Relaxed structures: AcZn2PN4

Biaxial strain was applied to AcZn2PN4 in the (100) plane. Positive strain is tensile. Indices refer to the conventional cell of the ordered crystal (I-42m). The atoms and the rest of the lattice relaxed, so that the only stress is the imposed one.

AcZn2PN4 (I-42m), relaxed in r2SCAN+rVV10:
{"group": "I-42m", "cell": {"a": 5.3, "c": 7.045}, "sites": [["Ac", "2a", 0, 0, 0], ["N", "8i", 0.1813, 0.1813, 0.364], ["P", "2b", 0, 0, 0.5], ["Zn", "4d", 0, 0.5, 0.25]]}

AcZn2PN4 (I-42m), +0.75% biaxial strain in the (100) plane, relaxed in r2SCAN:
{"group": "I222", "cell": {"a": 5.27, "b": 5.346, "c": 7.146}, "sites": [["Ac", "2a", 0, 0, 0], ["N", "8k", 0.1818, 0.1804, 0.3652], ["P", "2c", 0, 0, 0.5], ["Zn", "4j", 0, 0.5, 0.2478]]}

AcZn2PN4 (I-42m), +0.75% biaxial strain in the (100) plane, relaxed in PBEsol:
{"group": "I222", "cell": {"a": 5.255, "b": 5.331, "c": 7.069}, "sites": [["Ac", "2a", 0, 0, 0], ["N", "8k", 0.1829, 0.1817, 0.364], ["P", "2c", 0, 0, 0.5], ["Zn", "4j", 0, 0.5, 0.248]]}

AcZn2PN4 (I-42m), +0.75% biaxial strain in the (100) plane, relaxed in r2SCAN+rVV10:
{"group": "I222", "cell": {"a": 5.264, "b": 5.34, "c": 7.098}, "sites": [["Ac", "2a", 0, 0, 0], ["N", "8k", 0.1819, 0.1806, 0.3646], ["P", "2c", 0, 0, 0.5], ["Zn", "4j", 0, 0.5, 0.2479]]}

AcZn2PN4 (I-42m), +1.5% biaxial strain in the (100) plane, relaxed in r2SCAN:
{"group": "I222", "cell": {"a": 5.234, "b": 5.385, "c": 7.199}, "sites": [["Ac", "2a", 0, 0, 0], ["N", "8k", 0.1825, 0.1798, 0.3658], ["P", "2c", 0, 0, 0.5], ["Zn", "4j", 0, 0.5, 0.2456]]}

AcZn2PN4 (I-42m), +1.5% biaxial strain in the (100) plane, relaxed in PBEsol:
{"group": "I222", "cell": {"a": 5.22, "b": 5.37, "c": 7.122}, "sites": [["Ac", "2a", 0, 0, 0], ["N", "8k", 0.1835, 0.181, 0.3645], ["P", "2c", 0, 0, 0.5], ["Zn", "4j", 0, 0.5, 0.2459]]}

AcZn2PN4 (I-42m), +1.5% biaxial strain in the (100) plane, relaxed in r2SCAN+rVV10:
{"group": "I222", "cell": {"a": 5.229, "b": 5.379, "c": 7.151}, "sites": [["Ac", "2a", 0, 0, 0], ["N", "8k", 0.1825, 0.1799, 0.3652], ["P", "2c", 0, 0, 0.5], ["Zn", "4j", 0, 0.5, 0.2458]]}

AcZn2PN4 (I-42m), +2.25% biaxial strain in the (100) plane, relaxed in r2SCAN:
{"group": "I222", "cell": {"a": 5.2, "b": 5.425, "c": 7.252}, "sites": [["Ac", "2a", 0, 0, 0], ["N", "8k", 0.1832, 0.1791, 0.3664], ["P", "2c", 0, 0, 0.5], ["Zn", "4j", 0, 0.5, 0.2433]]}

AcZn2PN4 (I-42m), +2.25% biaxial strain in the (100) plane, relaxed in PBEsol:
{"group": "I222", "cell": {"a": 5.186, "b": 5.41, "c": 7.174}, "sites": [["Ac", "2a", 0, 0, 0], ["N", "8k", 0.1842, 0.1804, 0.3652], ["P", "2c", 0, 0, 0.5], ["Zn", "4j", 0, 0.5, 0.2438]]}

AcZn2PN4 (I-42m), +2.25% biaxial strain in the (100) plane, relaxed in r2SCAN+rVV10:
{"group": "I222", "cell": {"a": 5.195, "b": 5.419, "c": 7.204}, "sites": [["Ac", "2a", 0, 0, 0], ["N", "8k", 0.1832, 0.1793, 0.3658], ["P", "2c", 0, 0, 0.5], ["Zn", "4j", 0, 0.5, 0.2437]]}

AcZn2PN4 (I-42m), +2.25% biaxial strain in the (100) plane, other dimensions held, relaxed in r2SCAN:
{"group": "I222", "cell": {"a": 5.306, "b": 5.425, "c": 7.252}, "sites": [["Ac", "2a", 0, 0, 0], ["N", "8k", 0.1819, 0.1793, 0.3666], ["P", "2c", 0, 0, 0.5], ["Zn", "4j", 0, 0.5, 0.2459]]}

AcZn2PN4 (I-42m), +2.25% biaxial strain in the (100) plane, other dimensions held, relaxed in PBEsol:
{"group": "I222", "cell": {"a": 5.291, "b": 5.41, "c": 7.174}, "sites": [["Ac", "2a", 0, 0, 0], ["N", "8k", 0.183, 0.1805, 0.3653], ["P", "2c", 0, 0, 0.5], ["Zn", "4j", 0, 0.5, 0.2461]]}

AcZn2PN4 (I-42m), +2.25% biaxial strain in the (100) plane, other dimensions held, relaxed in r2SCAN+rVV10:
{"group": "I222", "cell": {"a": 5.3, "b": 5.419, "c": 7.204}, "sites": [["Ac", "2a", 0, 0, 0], ["N", "8k", 0.1819, 0.1794, 0.3659], ["P", "2c", 0, 0, 0.5], ["Zn", "4j", 0, 0.5, 0.2461]]}
